Crystal record: Zr3VGa2C2 (P-3m1)

This crystal was built from Zr3NbGa2C2 (P3m1) by rearranging the Zr and Nb atoms into a pattern of space group P-3m1, then replacing Nb by V.

We optimised the atoms and lattice with plane-wave r2SCAN in VASP, keeping the symmetry. For comparison we relaxed it with PBEsol (VASP) and the machine-learned potential PET-OMat-S.

Computing times, on virtual CPUs of a shared Intel Xeon server
Method | k-points | One run
r2SCAN (VASP) | 12×12×1 | not given
r2SCAN (GPAW) | 12×12×1 | 18 min on 8 CPUs
PBEsol (VASP) | 12×12×1 | not given
OFR2 (VASP) | 12×12×1 | not given
PET-OMat-S | n/a | under 1 s on 1 CPU
PBEsol+DMFT (w2dynamics) | 12×12×1 | not given
One run is the wall time to compute the 16-atom cell from scratch, at fixed geometry with those k-points, plus any analysis of its bands, orbitals and charges, which differs between methods. DMFT's k-points and times are for primitive cells, which can have fewer atoms, and one run covers its bands and all the iterations of its loop.

The formation energy's elemental references include diamond-cubic C. The density of states is a broadened average over interpolated bands, and can be 20% or more from the value at the Fermi level itself.

Formation energy (eV/atom): r2SCAN gives −0.729, PBEsol gives −0.681, PET-OMat-S gives −0.654
Volume per atom (Å³): r2SCAN gives 15.71, PBEsol gives 15.36, PET-OMat-S gives 15.84
Bulk modulus (GPa): PET-OMat-S gives 124
Density of states within 0.4 eV of E_F (states/eV per atom): r2SCAN gives 0.44, PBEsol gives 0.47

It has no band gap in r2SCAN, and the states at the Fermi level are mainly V d and Zr d. Dynamical mean-field theory (PBEsol+DMFT in w2dynamics; U = 4.9 eV and J = 0.64 eV on V d) describes the paramagnet at 600 K. Such results depend on U and J. The paramagnet is a Fermi liquid. It has a mass enhancement of 1.2 and no large unscreened d moment.

At 0 K, PET-OMat-S finds no imaginary vibration in a supercell of 64 atoms.

{"space_group": "P-3m1 (No. 164)", "abc_angstrom": [3.246, 3.246, 27.548], "angles": [90, 90, 120], "sites": [["C", "2c", 0, 0, 0.2387], ["C", "1a", 0, 0, 0], ["C", "1b", 0, 0, 0.5], ["Ga", "2d", 0.6667, 0.3333, 0.1298], ["Ga", "2d", 0.3333, 0.6667, 0.3698], ["Zr", "2d", 0.6667, 0.3333, 0.4535], ["Zr", "2d", 0.3333, 0.6667, 0.0469], ["Zr", "2d", 0.6667, 0.3333, 0.2863], ["V", "2d", 0.3333, 0.6667, 0.2033]]}